Relaxed structures: Pa3P4

One point defect at a time was put into Pa3P4: P vacancy; Pa vacancy; H interstitial. The perfect cell has 28 atoms. Its lattice was held, and the atoms relaxed.

A neutral P vacancy in Pa3P4 (I-43d), 28-atom cell, relaxed in r2SCAN:
{"group": "R3", "cell": {"a": 11.727, "c": 14.362}, "sites": [["P", "3a", 0, 0, 0.0747], ["P", "3a", 0, 0, 0.3291], ["P", "3a", 0, 0, 0.5834], ["P", "9b", 0.1136, 0.3847, 0.8082], ["P", "9b", 0.1142, 0.7259, 0.0588], ["P", "9b", 0.1167, 0.3867, 0.3074], ["P", "9b", 0.1273, 0.726, 0.5522], ["Pa", "9b", 0.0411, 0.8332, 0.2088], ["Pa", "9b", 0.0422, 0.2086, 0.4592], ["Pa", "9b", 0.0448, 0.8286, 0.7027], ["Pa", "9b", 0.0452, 0.2169, 0.9636]]}

A neutral P vacancy in Pa3P4 (I-43d), 28-atom cell, relaxed in PBEsol:
{"group": "R3", "cell": {"a": 11.577, "c": 14.179}, "sites": [["P", "3a", 0, 0, 0.0768], ["P", "3a", 0, 0, 0.3303], ["P", "3a", 0, 0, 0.5838], ["P", "9b", 0.1128, 0.3858, 0.8078], ["P", "9b", 0.1135, 0.7245, 0.0583], ["P", "9b", 0.1158, 0.3874, 0.307], ["P", "9b", 0.1244, 0.7252, 0.5526], ["Pa", "9b", 0.041, 0.8329, 0.2088], ["Pa", "9b", 0.0418, 0.2085, 0.459], ["Pa", "9b", 0.0448, 0.8294, 0.7035], ["Pa", "9b", 0.0449, 0.2156, 0.9628]]}

A neutral Pa vacancy in Pa3P4 (I-43d), 28-atom cell, relaxed in r2SCAN:
{"group": "P-4", "cell": {"a": 8.292, "c": 8.292}, "sites": [["P", "4h", 0.0743, 0.6657, 0.9622], ["P", "4h", 0.0845, 0.8227, 0.309], ["P", "4h", 0.1712, 0.4239, 0.5512], ["P", "4h", 0.3309, 0.4203, 0.2037], ["Pa", "1d", 0.5, 0.5, 0.5], ["Pa", "2g", 0, 0.5, 0.2573], ["Pa", "4h", 0.1216, 0.7544, 0.6421], ["Pa", "4h", 0.2488, 0.365, 0.8798]]}

A neutral Pa vacancy in Pa3P4 (I-43d), 28-atom cell, relaxed in PBEsol:
{"group": "P-4", "cell": {"a": 8.186, "c": 8.186}, "sites": [["P", "4h", 0.0743, 0.668, 0.964], ["P", "4h", 0.0851, 0.8254, 0.3036], ["P", "4h", 0.1698, 0.4212, 0.5491], ["P", "4h", 0.3324, 0.4194, 0.2049], ["Pa", "1d", 0.5, 0.5, 0.5], ["Pa", "2g", 0, 0.5, 0.2566], ["Pa", "4h", 0.1223, 0.7539, 0.64], ["Pa", "4h", 0.2492, 0.3675, 0.8792]]}

A neutral H interstitial in Pa3P4 (I-43d), 28-atom cell, relaxed in r2SCAN:
{"group": "P-4", "cell": {"a": 8.292, "c": 8.292}, "sites": [["H", "1b", 0, 0, 0.5], ["P", "4h", 0.0804, 0.6716, 0.0508], ["P", "4h", 0.083, 0.8214, 0.7157], ["P", "4h", 0.1701, 0.4244, 0.4537], ["P", "4h", 0.3281, 0.4202, 0.7955], ["Pa", "1a", 0, 0, 0], ["Pa", "1d", 0.5, 0.5, 0.5], ["Pa", "2g", 0, 0.5, 0.7534], ["Pa", "4h", 0.1203, 0.7597, 0.3805], ["Pa", "4h", 0.2493, 0.3777, 0.1254]]}

A neutral H interstitial in Pa3P4 (I-43d), 28-atom cell, relaxed in PBEsol:
{"group": "P-4", "cell": {"a": 8.186, "c": 8.186}, "sites": [["H", "1b", 0, 0, 0.5], ["P", "4h", 0.0815, 0.6706, 0.049], ["P", "4h", 0.0835, 0.8235, 0.7153], ["P", "4h", 0.1686, 0.4233, 0.455], ["P", "4h", 0.3293, 0.4188, 0.7941], ["Pa", "1a", 0, 0, 0], ["Pa", "1d", 0.5, 0.5, 0.5], ["Pa", "2g", 0, 0.5, 0.7533], ["Pa", "4h", 0.1218, 0.7582, 0.3796], ["Pa", "4h", 0.2495, 0.3774, 0.1253]]}
